Relaxed structures from a DFT study of Sr on Pb's site in PbZrO3 (Pbam)

They can include metastable forms and reference structures, such as a clean host or a free molecule. Learned potentials proposed many of the starting structures, and made any amorphous part.

A periodic cell (O96Pb31SrZr32, charge -2), relaxed in r2SCAN:
160
Lattice="0 11.8259 -8.2202 0 -11.8259 -8.2202 -11.8314 0 -8.2202" pbc="T T T"
O -8.971 0.095 -22.36
O -10.549 -1.793 -20.559
Sr -10.458 1.447 -20.567
O -10.215 4.029 -20.545
Pb -7.196 -1.38 -20.445
O -5.971 0.035 -18.901
O -8.755 -0.195 -18.791
O -11.775 0.098 -18.802
Zr -10.446 -7.359 -18.497
Zr -10.316 -1.474 -18.493
Zr -7.564 1.545 -18.491
Zr -10.359 4.341 -18.488
O -9.463 2.335 -18.374
O -11.666 -9 -18.264
O -6.159 -2.78 -18.256
O -5.701 2.794 -18.33
O -9.114 -3.127 -18.244
Pb -7.532 4.491 -16.683
Pb -7.685 -7.459 -16.467
O -10.106 -7.032 -16.452
O -7.173 1.238 -16.458
Pb -10.676 1.511 -16.49
Pb -4.732 1.519 -16.46
O -10.007 4.734 -16.46
O -7.717 6.989 -16.451
Pb -10.081 7.403 -16.509
Pb -10.622 -10.249 -16.417
O -7.703 -4.752 -16.448
Pb -10.083 -4.389 -16.382
Pb -7.186 -1.535 -16.421
O -10.655 -1.149 -16.44
O -4.759 -1.105 -16.445
O -1.231 1.165 -16.437
O -8.785 -8.785 -14.74
O -9.024 -2.996 -14.694
O -9.066 8.77 -14.666
O -11.657 -8.999 -14.62
O -3.215 -3.119 -14.573
O -6.161 -2.771 -14.63
O -0.231 -2.771 -14.612
O -5.702 2.777 -14.564
O -11.78 2.933 -14.617
O -2.766 3.13 -14.602
O -8.765 3.068 -14.528
Zr -7.449 -10.32 -14.402
Zr -10.378 -7.378 -14.358
Zr -4.53 -7.368 -14.396
Zr -7.361 -4.454 -14.368
Zr -4.407 -1.451 -14.393
Zr -10.31 -1.447 -14.375
Zr -7.497 1.517 -14.389
Zr -10.4 4.431 -14.414
Zr -4.53 4.464 -14.374
Zr -7.361 7.391 -14.373
Zr -10.315 10.378 -14.4
O -5.802 -5.75 -14.317
Zr -1.527 1.468 -14.349
O -8.862 -0.008 -14.199
O -2.995 0.019 -14.237
O -11.792 5.976 -14.236
O -8.998 -5.785 -14.092
O -5.886 5.985 -14.136
O -2.938 -5.912 -14.007
O -5.95 0.003 -14.02
O -0.035 0.009 -14.017
O -8.907 5.949 -13.96
O -2.982 5.924 -13.996
Pb -1.795 -7.38 -12.384
Pb -4.116 -4.405 -12.431
Pb -7.115 -1.41 -12.401
Pb -4.784 1.498 -12.39
Pb -1.777 4.458 -12.365
O -7.403 -9.955 -12.33
O -4.306 -7.7 -12.33
Pb -10.133 -4.515 -12.34
O -7.556 -4.032 -12.333
O -1.659 -4.044 -12.336
O -10.513 -1.82 -12.323
O -4.621 -1.818 -12.333
Pb -1.151 -1.457 -12.341
Pb -10.716 1.5 -12.316
O -7.248 1.837 -12.327
O -1.38 1.866 -12.312
O -10.252 4.1 -12.331
O -4.312 4.078 -12.322
Pb -7.752 4.457 -12.348
Pb -10.075 7.351 -12.338
Pb -4.144 7.382 -12.325
O -7.573 7.777 -12.335
O -4.601 10 -12.324
Pb -4.761 -10.394 -12.224
Pb -7.571 -7.421 -11.921
O -8.891 5.912 -10.675
O -2.992 -5.878 -10.649
O -9.051 -5.706 -10.642
O -5.95 0.01 -10.634
O -2.967 5.907 -10.628
O -0.023 -5.881 -10.456
O -8.949 0.065 -10.456
O -2.965 -0.009 -10.416
O -5.932 5.949 -10.448
O -0.01 5.883 -10.436
Zr -1.563 -10.351 -10.262
Zr -4.439 -7.358 -10.272
O -6.038 -5.991 -10.331
Zr -7.381 -4.377 -10.302
Zr -1.456 -4.423 -10.278
Zr -10.318 -1.443 -10.284
Zr -4.4 -1.443 -10.281
Zr -7.477 1.476 -10.278
Zr -1.547 1.486 -10.293
Zr -4.518 4.453 -10.27
Zr -1.407 7.348 -10.279
Zr -7.373 7.392 -10.287
Zr -4.411 10.342 -10.28
O -0.241 -2.777 -10.064
O -3.149 8.767 -10.065
O -2.784 -8.708 -10.013
O -3.158 -3.06 -9.993
O -6.091 -2.836 -9.976
O -5.806 2.866 -9.991
O -8.722 3.108 -10.03
O -0.166 8.989 -10.018
O -8.995 -2.971 -9.935
O -2.916 3.029 -9.941
O -0.116 3.03 -9.838
Pb -4.691 1.562 -8.253
Pb -1.7 4.316 -8.288
Pb -1.74 -7.442 -8.151
O -4.153 -7.059 -8.202
O -1.779 -4.764 -8.215
Pb -4.203 -4.333 -8.204
Pb -7.146 -1.523 -8.229
Pb -1.252 -1.5 -8.227
O -10.687 -1.097 -8.219
O -4.737 -1.104 -8.215
O -7.157 1.131 -8.225
O -1.302 1.097 -8.194
O -4.215 4.834 -8.219
O -1.784 7.129 -8.217
Pb -4.199 7.396 -8.214
Pb -1.218 10.297 -8.23
O -6.096 -2.85 -6.492
O -5.806 2.88 -6.46
O -3.169 -3.081 -6.402
O -0.202 -2.811 -6.376
O -2.856 3.08 -6.425
Zr -1.441 -4.443 -6.162
Zr -1.586 1.479 -6.164
Zr -1.416 7.378 -6.178
Zr -4.436 -1.448 -6.141
O -0.079 -5.973 -5.984
O -2.989 -0.01 -5.955
O -5.964 0.023 -5.773
O -0.032 0.026 -5.768
O -1.626 -4.084 -4.106
Pb -1.19 -1.47 -4.139
O -1.375 1.87 -4.099
O -0.067 -0.007 -2.434
O -3.059 0.074 -2.23

A periodic cell (O48Pb15SrZr16), relaxed in HSE06:
80
Lattice="-5.9157 0 8.2202 5.9157 0 8.2202 0 11.8259 0" pbc="T T T"
O -0.146 8.959 1.788
O 0.232 2.777 1.867
Zr 1.407 4.447 2.058
Zr -1.411 7.367 2.065
O -0.039 5.866 2.198
O -0.063 11.777 2.404
Sr 1.292 1.477 4.1
O -1.387 1.804 4.104
O 1.669 4.012 4.102
Pb -1.844 4.368 4.063
Pb 1.86 7.39 4.122
O -1.632 7.715 4.107
O 1.307 10.04 4.106
Pb -1.126 10.412 4.123
O -2.978 5.935 5.82
O 2.941 5.925 5.79
O -0.041 11.793 5.805
O 2.857 0.103 5.932
O -2.98 0.015 6.028
O 0.002 5.898 6.014
Zr -1.539 1.46 6.133
Zr 1.414 4.438 6.146
Zr -1.401 7.357 6.15
Zr 4.377 1.466 6.162
Zr -4.367 10.372 6.157
Zr 1.538 10.378 6.154
O 0.213 2.792 6.338
O -2.765 3.104 6.374
O 3.143 3.089 6.376
O -3.131 8.756 6.392
O 2.79 8.771 6.387
O -0.164 8.98 6.418
O -1.191 1.21 8.219
O 4.715 1.204 8.217
Pb -4.753 1.556 8.212
Pb 1.171 1.551 8.201
Pb 4.122 4.345 8.212
Pb -1.798 4.353 8.201
O -4.148 4.708 8.223
O 1.76 4.693 8.211
O -1.772 7.077 8.216
O 4.15 7.077 8.214
Pb -4.113 7.485 8.211
Pb 1.805 7.49 8.219
Pb -1.154 10.244 8.192
Pb 4.761 10.237 8.24
O -4.721 10.671 8.216
O 1.192 10.688 8.211
O -3.103 8.789 10.037
O 2.815 8.788 10.012
O -0.143 8.962 10.003
O 0.222 2.785 10.107
O -2.743 3.119 10.067
O 3.186 3.139 10.084
Zr -1.553 1.457 10.261
Zr 4.379 1.451 10.293
Zr 1.408 4.463 10.264
Zr -1.408 7.38 10.273
Zr -4.382 10.369 10.277
Zr 1.543 10.361 10.274
O 2.886 0.06 10.415
O -0.042 5.874 10.399
O -3.085 0.123 10.492
O -2.995 5.94 10.643
O 2.914 5.952 10.614
O -0.061 11.792 10.635
Pb 1.127 1.495 12.262
O -1.393 1.815 12.323
O 1.642 4.111 12.324
Pb -1.827 4.429 12.292
O -1.622 7.72 12.325
O 1.308 10.023 12.324
Pb 1.851 7.358 12.368
Pb -1.115 10.368 12.354
O -0.044 11.801 14.024
O 0.007 5.914 14.247
Zr 1.415 4.446 14.379
Zr -1.403 7.366 14.38
O 0.18 2.826 14.587
O -0.17 8.983 14.626

A periodic cell (O48Pb15SrZr16, charge -1, net moment 1 μB), relaxed in HSE06:
80
Lattice="-5.9157 0 8.2202 5.9157 0 8.2202 0 11.8259 0" pbc="T T T"
O -0.096 8.928 1.717
O 0.268 2.745 1.891
Zr 1.411 4.451 2.047
O -0.102 5.79 2.042
Zr -1.428 7.37 2.115
O -0.079 11.75 2.426
Sr 1.286 1.5 4.11
O -1.345 1.808 4.112
O 1.629 4.085 4.109
Pb -1.83 4.33 4.104
Pb 1.778 7.392 4.109
O -1.085 7.603 4.116
O 1.299 10.013 4.111
Pb -1.112 10.393 4.108
O -3.042 5.996 5.821
O -0.082 11.744 5.8
O 2.818 0.151 5.934
O 2.849 5.998 5.861
O -3.03 0.086 6.03
Zr -1.528 1.473 6.146
Zr -1.413 7.364 6.117
Zr 4.383 1.462 6.183
Zr 1.414 4.447 6.178
O -0.095 5.789 6.18
Zr -4.355 10.383 6.171
Zr 1.541 10.381 6.168
O 0.272 2.742 6.327
O 3.216 3.147 6.262
O -2.699 3.154 6.288
O -3.034 8.841 6.436
O 2.862 8.839 6.434
O -0.089 8.924 6.512
O -1.194 1.26 8.22
O 4.719 1.26 8.221
Pb -4.727 1.553 8.214
Pb 1.188 1.557 8.231
Pb -1.726 4.445 8.235
Pb 4.205 4.473 8.21
O -4.115 4.629 8.214
O 1.8 4.618 8.226
O 4.145 7.047 8.21
O -1.776 7.051 8.23
Pb 1.821 7.502 8.184
Pb -1.146 10.19 8.22
Pb 4.754 10.178 8.225
O -4.691 10.721 8.222
O 1.218 10.727 8.217
Pb -4.1 7.496 8.255
O -3.057 8.84 10.008
O -0.088 8.904 9.991
O 2.896 8.861 9.958
O 0.257 2.759 10.129
O -2.709 3.142 10.16
O 3.213 3.151 10.167
Zr -1.535 1.462 10.26
Zr 4.386 1.476 10.294
Zr 1.431 4.464 10.271
O -0.126 5.768 10.266
Zr -1.404 7.349 10.294
Zr -4.378 10.38 10.268
Zr 1.564 10.384 10.27
O 2.887 0.085 10.413
O -3.097 0.149 10.508
O -3.071 6.002 10.57
O 2.878 5.986 10.612
O -0.103 11.745 10.584
Pb 1.151 1.588 12.332
O -1.333 1.809 12.329
O 1.619 4.09 12.332
Pb -1.849 4.338 12.345
Pb 1.74 7.411 12.347
O -1.645 7.686 12.329
O 1.281 10.057 12.329
Pb -1.099 10.395 12.327
O -0.102 11.745 14.069
Zr 1.43 4.462 14.389
O -0.152 5.734 14.421
Zr -1.396 7.346 14.362
O 0.265 2.751 14.529
O -0.091 8.903 14.674

A periodic cell (O48Pb15SrZr16, charge -2), relaxed in HSE06:
80
Lattice="-5.9157 0 8.2202 5.9157 0 8.2202 0 11.8259 0" pbc="T T T"
O -0.155 8.972 1.802
O 0.2 2.771 1.898
O -0.182 5.753 1.884
Zr 1.422 4.494 2.05
Zr -1.475 7.424 2.267
O -0.029 11.783 2.465
Sr 1.334 1.594 4.111
O -1.296 1.802 4.11
Pb -1.824 4.147 4.117
O 1.448 4.282 4.109
O -0.619 7.377 4.112
Pb 1.776 7.501 4.106
O 1.31 9.962 4.11
Pb -1.095 10.478 4.108
O -0.032 11.78 5.759
O 2.889 0.074 5.872
O -2.96 0.015 6.022
O 3.061 3.005 5.973
Zr -1.472 7.425 5.957
O -2.772 3.08 6.126
O -3.031 5.937 6.079
O 2.84 5.99 6.054
Zr -1.519 1.472 6.171
Zr 4.381 1.456 6.181
Zr 1.425 4.495 6.169
Zr -4.367 10.415 6.179
Zr 1.547 10.4 6.164
O 0.199 2.772 6.317
O -0.181 5.752 6.337
O -3.082 8.822 6.435
O 2.845 8.818 6.391
O -0.155 8.972 6.422
Pb -1.55 4.776 8.043
O -1.227 1.266 8.233
O 4.687 1.264 8.208
Pb -4.712 1.776 8.221
Pb 1.205 1.779 8.213
O -4.26 4.305 8.218
O 1.653 4.303 8.222
O -1.741 7.168 8.194
O 4.177 7.173 8.248
Pb -4.061 7.531 8.245
Pb 1.86 7.53 8.199
Pb -1.141 10.143 8.195
Pb 4.766 10.135 8.25
O -4.682 10.641 8.236
O 1.233 10.645 8.205
Pb 4.367 4.782 8.395
O 2.841 8.83 10.004
O -0.121 8.93 9.987
O -0.168 5.742 10.11
O -3.072 8.816 10.054
O 0.219 2.742 10.152
Zr -1.532 1.453 10.258
Zr 4.396 1.476 10.268
O 3.143 3.081 10.313
Zr 1.416 4.483 10.269
Zr -1.379 7.359 10.302
Zr -4.368 10.4 10.276
Zr 1.551 10.416 10.263
O 2.957 0.016 10.423
O 2.882 5.94 10.357
O -3.075 5.987 10.388
O -2.854 3.005 10.469
O -3.026 0.072 10.567
O -0.076 11.736 10.622
Pb 1.151 1.628 12.328
O -1.209 1.793 12.33
Pb -1.865 4.191 12.324
O 1.512 4.181 12.331
Pb 1.861 7.51 12.339
O -1.596 7.596 12.33
O 1.337 9.995 12.33
Pb -1.093 10.394 12.331
O -0.075 11.738 14.037
Zr 1.411 4.484 14.391
Zr -1.38 7.36 14.358
O 0.216 2.745 14.513
O -0.169 5.742 14.557
O -0.124 8.934 14.673

A periodic cell (O48Pb15SrZr16, charge +1, net moment 1 μB), relaxed in HSE06:
80
Lattice="-5.9157 0 8.2202 5.9157 0 8.2202 0 11.8259 0" pbc="T T T"
O -0.096 8.919 1.731
O 0.254 2.731 1.898
Zr -1.411 7.378 2.029
Zr 1.399 4.44 2.06
O -0.049 5.866 2.236
O -0.168 11.656 2.505
Sr 1.292 1.487 4.104
O -1.41 1.832 4.104
O 1.672 4.031 4.105
Pb -1.812 4.387 4.072
Pb 1.846 7.323 4.138
O -1.591 7.97 4.101
O 1.304 9.969 4.11
Pb -0.97 10.29 4.194
O -2.942 5.965 5.747
O -0.085 11.729 5.72
O 2.951 5.914 5.807
O 2.839 0.104 5.947
O -2.971 0.005 6.015
O 0.003 5.916 5.978
Zr -1.557 1.478 6.123
Zr 4.378 1.463 6.17
Zr 1.409 4.436 6.154
Zr -1.412 7.365 6.195
Zr -4.364 10.38 6.164
Zr 1.58 10.353 6.189
O 0.222 2.767 6.32
O -2.766 3.108 6.384
O 3.138 3.086 6.384
O -3.143 8.756 6.421
O 2.805 8.768 6.408
O -0.171 9.005 6.397
O -1.19 1.208 8.211
O 4.731 1.202 8.233
Pb -4.741 1.568 8.199
Pb 1.178 1.565 8.243
Pb -1.798 4.339 8.242
Pb 4.124 4.338 8.185
O -4.151 4.713 8.22
O 1.76 4.71 8.219
O -1.749 7.083 8.211
O 4.154 7.064 8.22
Pb -4.138 7.478 8.224
Pb 1.798 7.473 8.238
Pb -1.165 10.262 8.212
Pb 4.76 10.251 8.242
O -4.726 10.717 8.233
O 1.182 10.702 8.199
O -3.079 8.805 10.02
O 2.827 8.808 9.981
O -0.128 8.955 9.999
O 0.215 2.798 10.124
O -2.743 3.122 10.067
O 3.185 3.141 10.069
Zr -1.566 1.444 10.262
Zr 4.346 1.459 10.311
Zr 1.419 4.466 10.28
Zr -1.401 7.38 10.285
Zr -4.362 10.336 10.258
Zr 1.542 10.365 10.278
O 2.827 0.105 10.396
O -0.018 5.889 10.414
O -3.138 0.14 10.487
O -2.997 5.938 10.623
O -0.095 11.778 10.618
O 2.932 5.989 10.677
Pb 1.125 1.505 12.261
O -1.419 1.802 12.323
O 1.654 4.093 12.326
Pb -1.828 4.407 12.295
O -1.611 7.712 12.33
O 1.305 10.035 12.327
Pb 1.798 7.381 12.375
Pb -1.108 10.371 12.359
O -0.052 11.802 14.035
O 0.045 5.94 14.24
Zr 1.423 4.445 14.371
Zr -1.393 7.366 14.376
O 0.169 2.846 14.564
O -0.162 8.982 14.64

A periodic cell (O48Pb15SrZr16, charge +2), relaxed in HSE06:
80
Lattice="-5.9157 0 8.2202 5.9157 0 8.2202 0 11.8259 0" pbc="T T T"
O 0.139 2.893 1.771
O -0.218 9.035 1.829
Zr 1.421 4.45 2.062
Zr -1.361 7.358 2.084
O 0.206 6.084 2.164
O -0.015 0.09 2.48
Pb 1.851 7.434 3.956
Pb -1.17 10.402 4.015
Sr 1.393 1.487 4.133
O -1.439 2.35 4.078
O 1.692 4.022 4.098
O -1.646 7.779 4.088
O 1.314 10.037 4.096
Pb -2.014 4.43 4.466
O -0.383 5.537 5.642
O -0.113 0.011 5.71
O -3.059 5.933 5.733
O 2.82 5.986 5.827
O -3.056 0.135 5.922
O 2.79 0.144 5.98
Zr 1.384 4.44 6.14
Zr -1.478 7.426 6.107
Zr 1.513 10.371 6.128
Zr 4.35 1.448 6.174
Zr -1.484 1.464 6.195
Zr -4.379 10.389 6.163
O -2.664 3.254 6.313
O -3.106 8.765 6.345
O 0.278 2.742 6.384
O 3.127 3.124 6.375
O -0.124 8.901 6.394
O 2.841 8.86 6.402
O -1.271 1.233 8.193
O 4.709 1.186 8.232
Pb 4.089 4.374 8.212
O -4.153 4.734 8.208
O 1.704 4.817 8.211
O -1.726 7.099 8.189
Pb 1.751 7.517 8.201
Pb -1.15 10.222 8.243
Pb 4.742 10.252 8.176
O 1.185 10.638 8.213
O -4.722 10.687 8.217
Pb -4.741 1.56 8.257
Pb 1.248 1.573 8.25
Pb -1.782 4.358 8.284
O 4.08 7.087 8.271
Pb -4.135 7.472 8.277
O 2.978 2.952 9.821
O -2.84 3.045 10.028
O 0.106 2.909 10.067
O 2.676 8.631 10.13
O -3.164 8.742 10.084
O -0.22 9.046 10.069
Zr -1.534 1.473 10.285
Zr 4.388 1.53 10.264
Zr 1.438 4.385 10.291
Zr -1.349 7.332 10.266
Zr -4.39 10.405 10.283
Zr 1.559 10.405 10.272
O 0.211 6.04 10.418
O -3.017 0.058 10.482
O 3.003 11.818 10.502
O -0.008 0.009 10.595
O -2.86 5.875 10.586
O 3.322 5.558 10.889
O -1.502 1.811 12.34
Pb 1.767 7.522 12.261
O -1.59 7.704 12.323
O 1.297 10.019 12.328
Pb -1.139 10.333 12.253
Pb 1.183 1.445 12.449
O 1.654 4.022 12.367
Pb -1.851 4.418 12.39
O -0.073 11.788 14.036
O -0.128 5.865 14.293
Zr 1.297 4.485 14.435
Zr -1.472 7.407 14.385
O 0.193 2.781 14.567
O -0.141 8.956 14.653

A periodic cell (O48Pb15SrZr16), relaxed in DD-RSH-CAM:
80
Lattice="-5.9157 0 8.2202 5.9157 0 8.2202 0 11.8259 0" pbc="T T T"
O -0.174 8.969 1.836
O 0.245 2.787 1.9
Zr 1.404 4.472 2.06
Zr -1.41 7.342 2.066
O -0.035 5.871 2.172
O -0.054 11.782 2.37
Sr 1.256 1.505 4.098
O -1.373 1.783 4.103
O 1.683 4.042 4.102
Pb -1.865 4.294 4.057
Pb 1.901 7.444 4.125
O -1.651 7.693 4.109
O 1.285 10.057 4.106
Pb -1.085 10.347 4.125
O 2.94 5.926 5.838
O -0.034 11.798 5.837
O 2.857 0.107 5.938
O -2.983 5.943 5.874
O 0.003 5.895 6.04
O -2.972 0.012 6.051
Zr -1.541 1.438 6.126
Zr 1.414 4.46 6.143
Zr 4.376 1.442 6.155
Zr -1.398 7.328 6.151
Zr -4.365 10.402 6.157
Zr 1.542 10.404 6.152
O 0.231 2.794 6.305
O -2.748 3.102 6.332
O 3.16 3.087 6.329
O -3.156 8.755 6.344
O 2.765 8.769 6.339
O -0.191 8.986 6.369
O -1.205 1.342 8.219
O 4.699 1.337 8.217
Pb 1.129 1.647 8.198
Pb -4.796 1.652 8.214
Pb 4.082 4.25 8.21
Pb -1.839 4.26 8.203
O -4.164 4.574 8.222
O 1.744 4.556 8.213
O -1.759 7.21 8.216
O 4.164 7.21 8.213
Pb -4.077 7.572 8.21
Pb 1.842 7.578 8.221
Pb -1.119 10.156 8.196
Pb 4.794 10.15 8.237
O -4.708 10.544 8.219
O 1.204 10.564 8.208
O 0.237 2.795 10.146
O -2.729 3.111 10.114
O 3.2 3.13 10.126
O -3.13 8.782 10.084
O 2.788 8.785 10.058
O -0.169 8.968 10.052
Zr -1.556 1.429 10.266
Zr 4.377 1.424 10.299
Zr 1.408 4.494 10.268
Zr -1.406 7.354 10.276
Zr -4.379 10.39 10.28
Zr 1.547 10.389 10.275
O 2.9 0.05 10.391
O -0.036 5.88 10.377
O -3.084 0.121 10.489
O -2.991 5.937 10.596
O 2.917 5.951 10.562
O -0.057 11.798 10.59
Pb 1.09 1.566 12.252
O -1.359 1.802 12.322
O 1.661 4.129 12.322
Pb -1.862 4.368 12.285
O -1.641 7.7 12.327
O 1.293 10.045 12.326
Pb 1.896 7.42 12.378
Pb -1.069 10.306 12.359
O -0.047 11.798 14.072
O 0.006 5.911 14.269
Zr 1.415 4.472 14.373
Zr -1.4 7.337 14.378
O 0.198 2.828 14.546
O -0.193 8.984 14.575

A periodic cell (O48Pb15SrZr16, charge -1, net moment 1 μB), relaxed in DD-RSH-CAM:
80
Lattice="-5.9157 0 8.2202 5.9157 0 8.2202 0 11.8259 0" pbc="T T T"
O -0.143 8.967 1.774
O 0.261 2.768 1.909
O -0.075 5.816 2.046
Zr 1.406 4.478 2.061
Zr -1.419 7.342 2.118
O -0.054 11.784 2.42
Sr 1.276 1.5 4.109
O -1.353 1.817 4.111
O 1.648 4.096 4.109
Pb -1.837 4.245 4.098
Pb 1.839 7.45 4.108
O -1.144 7.614 4.116
O 1.282 10.02 4.112
Pb -1.07 10.325 4.109
O -0.055 11.781 5.804
O 2.832 0.14 5.928
O -3.039 5.994 5.899
O 2.879 5.965 5.925
O -2.998 0.063 6.056
Zr -1.519 1.445 6.14
Zr -1.399 7.335 6.115
Zr 4.385 1.429 6.175
O 3.218 3.124 6.236
Zr 1.409 4.473 6.163
O -0.068 5.813 6.178
Zr -4.351 10.411 6.175
Zr 1.538 10.402 6.168
O 0.266 2.764 6.309
O -2.69 3.144 6.268
O -3.087 8.816 6.385
O 2.811 8.815 6.373
O -0.139 8.966 6.451
O -1.21 1.369 8.224
O 4.706 1.363 8.217
Pb -4.771 1.666 8.218
Pb 1.145 1.668 8.229
Pb -1.8 4.322 8.243
Pb 4.128 4.371 8.203
O -4.144 4.48 8.217
O 1.772 4.475 8.223
O -1.749 7.201 8.235
O 4.17 7.178 8.2
Pb -4.044 7.564 8.245
Pb 1.88 7.564 8.191
Pb -1.112 10.113 8.227
Pb 4.787 10.107 8.224
O -4.689 10.616 8.225
O 1.215 10.624 8.214
O 2.855 8.844 9.988
O -3.11 8.814 10.073
O -0.132 8.931 10.056
O 0.258 2.775 10.164
O -2.708 3.117 10.188
O 3.224 3.142 10.19
Zr -1.533 1.428 10.269
Zr 4.395 1.448 10.298
Zr 1.434 4.496 10.273
O -0.088 5.797 10.269
Zr -1.394 7.323 10.294
Zr -4.382 10.401 10.27
Zr 1.572 10.407 10.264
O 2.917 0.065 10.386
O -3.083 0.136 10.515
O -3.043 5.971 10.502
O 2.89 5.974 10.527
O -0.088 11.757 10.563
Pb 1.123 1.646 12.331
O -1.322 1.804 12.33
O 1.64 4.115 12.332
Pb -1.863 4.278 12.347
O -1.699 7.654 12.328
O 1.285 10.058 12.328
Pb -1.048 10.34 12.326
Pb 1.752 7.485 12.369
O -0.086 11.759 14.087
Zr 1.433 4.492 14.387
O -0.121 5.752 14.433
Zr -1.382 7.321 14.358
O 0.265 2.768 14.495
O -0.136 8.932 14.615

A periodic cell (O48Pb15SrZr16, charge -2), relaxed in DD-RSH-CAM:
80
Lattice="-5.9157 0 8.2202 5.9157 0 8.2202 0 11.8259 0" pbc="T T T"
O -0.167 5.769 1.886
O -0.186 8.983 1.85
O 0.198 2.777 1.951
Zr 1.425 4.511 2.054
Zr -1.475 7.416 2.283
O -0.013 11.796 2.453
Sr 1.308 1.62 4.111
O -1.339 1.771 4.111
Pb -1.861 4.092 4.113
O 1.517 4.323 4.11
O -0.628 7.42 4.112
Pb 1.768 7.6 4.108
O 1.296 9.982 4.11
Pb -1.077 10.497 4.109
O -0.015 11.794 5.771
O 2.901 0.051 5.914
Zr -1.471 7.418 5.943
O 3.051 2.977 5.951
O -2.953 0.007 6.065
O -2.752 3.086 6.143
Zr 4.372 1.439 6.187
Zr -1.522 1.462 6.174
Zr 1.423 4.512 6.167
O 2.871 5.954 6.188
Zr -4.357 10.419 6.183
Zr 1.543 10.406 6.169
O 0.198 2.777 6.268
O -0.167 5.769 6.336
O -2.979 5.891 6.274
O -3.117 8.783 6.347
O 2.795 8.79 6.308
O -0.186 8.986 6.373
Pb -1.62 4.786 7.95
O -1.228 1.353 8.236
O 4.687 1.353 8.204
Pb -4.74 1.848 8.236
Pb 1.174 1.848 8.201
O -4.322 4.212 8.222
O 1.593 4.21 8.217
O -1.69 7.319 8.205
O 4.227 7.323 8.234
Pb 1.908 7.542 8.191
Pb -1.124 10.023 8.2
Pb 4.785 10.017 8.246
O -4.679 10.512 8.231
O 1.238 10.513 8.211
Pb -4.01 7.543 8.258
Pb 4.301 4.795 8.486
O -0.094 5.801 10.145
O -3.119 8.791 10.133
O 2.806 8.79 10.09
O -0.167 8.968 10.068
O 0.216 2.757 10.212
O 2.936 5.891 10.161
O -3.047 5.956 10.249
Zr -1.543 1.44 10.253
Zr 4.395 1.463 10.265
O 3.164 3.087 10.299
Zr 1.398 4.477 10.27
Zr -1.375 7.336 10.317
Zr -4.372 10.406 10.271
Zr 1.563 10.419 10.26
O 2.963 0.009 10.38
O -3.013 0.051 10.526
O -2.864 2.978 10.487
O -0.037 11.764 10.635
Pb 1.098 1.564 12.328
O -1.235 1.756 12.33
Pb -1.88 4.12 12.331
O 1.617 4.313 12.33
O -1.657 7.534 12.329
Pb 1.814 7.576 12.343
O 1.369 10.025 12.33
Pb -1.051 10.349 12.33
O -0.036 11.765 14.023
Zr -1.376 7.338 14.341
Zr 1.395 4.479 14.39
O 0.214 2.759 14.45
O -0.097 5.799 14.521
O -0.172 8.972 14.591

A periodic cell (O48Pb15SrZr16, charge +1, net moment 1 μB), relaxed in DD-RSH-CAM:
80
Lattice="-5.9157 0 8.2202 5.9157 0 8.2202 0 11.8259 0" pbc="T T T"
O -0.123 8.93 1.771
O 0.257 2.743 1.918
Zr -1.405 7.351 2.026
Zr 1.393 4.462 2.063
O -0.045 5.873 2.21
O -0.149 11.671 2.508
Sr 1.256 1.512 4.102
O -1.41 1.834 4.105
O 1.68 4.058 4.103
Pb -1.845 4.322 4.071
Pb 1.888 7.369 4.141
O -1.604 7.943 4.1
O 1.296 9.976 4.113
Pb -0.939 10.252 4.191
O -0.086 11.731 5.72
O -2.951 5.98 5.79
O 2.83 0.112 5.941
O 2.945 5.92 5.852
O -2.974 0.021 6.047
O 0 5.91 6.007
Zr -1.564 1.461 6.118
Zr 1.404 4.453 6.146
Zr 4.372 1.435 6.167
Zr -1.401 7.338 6.197
Zr -4.36 10.412 6.166
Zr 1.585 10.371 6.186
O 0.235 2.766 6.296
O -2.743 3.115 6.342
O 3.156 3.086 6.34
O -0.194 9.015 6.342
O -3.161 8.762 6.375
O 2.79 8.77 6.375
O -1.202 1.323 8.21
O 4.721 1.311 8.233
Pb -4.781 1.663 8.198
Pb 1.135 1.665 8.249
Pb -1.823 4.241 8.248
Pb 4.097 4.243 8.187
O -4.156 4.587 8.218
O 1.754 4.581 8.218
O -1.728 7.203 8.21
O 4.169 7.174 8.221
Pb -4.09 7.556 8.215
Pb 1.843 7.554 8.244
Pb -1.124 10.171 8.218
Pb 4.8 10.17 8.233
O -4.715 10.614 8.235
O 1.19 10.596 8.198
O -3.1 8.797 10.048
O 2.803 8.804 10.014
O -0.159 8.965 10.045
O -2.733 3.109 10.112
O 3.197 3.131 10.116
O 0.226 2.805 10.163
Zr -1.574 1.408 10.264
Zr 4.346 1.435 10.315
Zr 1.418 4.496 10.283
Zr -1.398 7.354 10.287
Zr -4.361 10.348 10.265
Zr 1.547 10.391 10.278
O 2.846 0.095 10.374
O -0.015 5.896 10.391
O -3.137 0.135 10.494
O -2.99 5.933 10.576
O 2.934 5.986 10.632
O -0.088 11.782 10.569
Pb 1.079 1.585 12.258
O -1.395 1.788 12.322
O 1.665 4.108 12.325
Pb -1.863 4.338 12.293
O -1.639 7.688 12.332
O 1.292 10.062 12.327
Pb 1.845 7.448 12.383
Pb -1.069 10.315 12.362
O -0.066 11.789 14.085
O 0.039 5.931 14.259
Zr 1.423 4.468 14.366
Zr -1.387 7.336 14.379
O 0.188 2.842 14.531
O -0.184 8.98 14.597
